Monoclinic KNaCoF5 from first principles

The starting structure is that of K2FeF5 (C2/m), with Fe replaced by Co, and the K on one of its sites replaced by Na.

VASP relaxed the atoms and the lattice in PBE+U, with PBE PAW potentials (F, Na_pv, K_sv, Co), a 520 eV cutoff, Gaussian smearing of 0.05 eV, U = 3.32 eV on Co d and 5×5×4 k-points along the computed cell's own vectors. r2SCAN was run once at that geometry, with no U, from the same starting spins. The spins are collinear and spin–orbit coupling is left out, so no moment has an orbital part. An atom's moment is the part within a sphere round it, so the atoms' moments needn't add up to the cell's. In a test, such moments on V to Ni lay typically 0.2 to 0.4 μB from measured ordered moments. In a test, a search of spin orders like the one below ended with antiparallel spins for three in four known antiferromagnets, and with parallel ones for seven in eight ferromagnets.

Computing times, on virtual CPUs of a shared Intel Xeon server
Method | k-points | Work | Runs | Total CPU time
PBE+U (VASP) | 5×5×4 | 1 cell of 16 atoms, relaxed | 12 | 11 h
r2SCAN (VASP) | 5×5×4 | 1 cell of 16 atoms, fixed geometry | 1 | 2.6 h
A total includes any relaxation, mostly from another method's geometry, and further runs for band edges, spin states, other properties or references, whose cells and meshes can differ.

A machine-learned potential finds that the relaxed structure, once disturbed, distorts and gains about 8 meV per atom or more. The PBE+U formation energy is against the pure elements, each relaxed by the same method but with no U on Co. It includes the fitted corrections of Wang et al. (2021) that the Materials Project uses: −0.462 eV for each F and −1.638 eV for each Co. In a test on known compounds, such values lay typically 0.05 eV per atom from measured enthalpies, and over 0.18 in one case of ten. It doesn't show whether the crystal is stable against other compounds.

The crystal is monoclinic (C2/m). Its 16-atom cell in fractional coordinates:
a, b, c = 6.833, 6.833, 7.227 Å; α, β, γ = 112.86°, 112.86°, 49.15°
F 0.5 0 0.5
F 0 0.5 0.5
F 0.9461 0.9461 0.663
F 0.0539 0.0539 0.337
F 0.6626 0.6626 0.7213
F 0.3374 0.3374 0.2787
F 0.625 0.1211 0.9175
F 0.1211 0.625 0.9175
F 0.375 0.8789 0.0825
F 0.8789 0.375 0.0825
Na 0.5102 0.5102 0.2064
Na 0.4898 0.4898 0.7936
K 0.8273 0.8273 0.2195
K 0.1727 0.1727 0.7805
Co 0.8135 0.8135 0.7159
Co 0.1865 0.1865 0.2841

Spin moments in μB, in the same order of atoms:
PBE+U: 0.00 0.00 0.16 −0.16 0.13 −0.13 0.11 0.11 −0.11 −0.11 0.00 0.00 0.00 0.00 3.24 −3.24
r2SCAN: 0.00 0.00 0.18 −0.18 0.15 −0.15 0.11 0.11 −0.11 −0.11 0.00 0.00 0.00 0.00 3.20 −3.20

Property | Method and value
Net spin moment of the 16-atom cell | PBE+U gives 0.00 μB, r2SCAN gives 0.00 μB
Formation energy | PBE+U gives −2.652 eV/atom
Volume | PBE+U gives 14.42 Å³ per atom

In PBE+U the state given has antiparallel spins that cancel, and a gap at the computed k-points. Its spins started with sizes of 4 μB on Co. The crystal was first relaxed from a start with parallel spins, and one other pattern of signs was then tried at that geometry. That lay 57 meV per atom of Co below the first state, so it was relaxed in its turn and is the one given. The first had parallel spins, with a net moment of 8.00 μB for this cell. An order that wasn't tried may lie lower. The same was done from low starting moments on Co, which ended 68 meV per atom higher, with no moment on Co. The relaxation kept the symmetry of the atoms and their starting spins. Any distortions of under 0.02 Å were then averaged out.